Relaxed structures: CuSbS2

In CuSbS2, every S atom was replaced by Se or Te. Each began in the structure of CuSbS2, and the atoms and the lattice relaxed within its symmetry.

CuSbSe2 (Pnma), relaxed in r2SCAN:
{"group": "Pnma", "cell": {"a": 6.394, "b": 3.993, "c": 15.07}, "sites": [["Cu", "4c", 0.2486, 0.25, 0.8285], ["Sb", "4c", 0.2303, 0.75, 0.5623], ["Se", "4c", 0.1228, 0.25, 0.6771], ["Se", "4c", 0.1269, 0.75, 0.9021]]}

CuSbSe2 (Pnma), relaxed in PBEsol:
{"group": "Pnma", "cell": {"a": 6.318, "b": 3.971, "c": 14.634}, "sites": [["Cu", "4c", 0.2452, 0.25, 0.8299], ["Sb", "4c", 0.2196, 0.75, 0.5545], ["Se", "4c", 0.1195, 0.25, 0.6757], ["Se", "4c", 0.1235, 0.75, 0.9038]]}

CuSbTe2 (Pnma), relaxed in r2SCAN:
{"group": "Pnma", "cell": {"a": 6.868, "b": 4.286, "c": 15.943}, "sites": [["Cu", "4c", 0.2413, 0.25, 0.8281], ["Sb", "4c", 0.2274, 0.75, 0.5596], ["Te", "4c", 0.1135, 0.25, 0.676], ["Te", "4c", 0.128, 0.75, 0.9018]]}

CuSbTe2 (Pnma), relaxed in PBEsol:
{"group": "Pnma", "cell": {"a": 6.764, "b": 4.257, "c": 15.474}, "sites": [["Cu", "4c", 0.2341, 0.25, 0.8283], ["Sb", "4c", 0.2156, 0.75, 0.5505], ["Te", "4c", 0.1078, 0.25, 0.6732], ["Te", "4c", 0.1208, 0.75, 0.9024]]}

CuSbSe2 (Pnma), held on the lattice of CuSbS2, relaxed in r2SCAN:
{"group": "Pnma", "cell": {"a": 6.083, "b": 3.791, "c": 14.561}, "sites": [["Cu", "4c", 0.2431, 0.25, 0.8264], ["Sb", "4c", 0.2092, 0.75, 0.5516], ["Se", "4c", 0.1199, 0.75, 0.9054], ["Se", "4c", 0.1247, 0.25, 0.675]]}

CuSbSe2 (Pnma), held on the lattice of CuSbS2, relaxed in PBEsol:
{"group": "Pnma", "cell": {"a": 6.012, "b": 3.764, "c": 14.139}, "sites": [["Cu", "4c", 0.2472, 0.25, 0.8282], ["Sb", "4c", 0.2018, 0.75, 0.5454], ["Se", "4c", 0.1165, 0.75, 0.905], ["Se", "4c", 0.1285, 0.25, 0.6744]]}
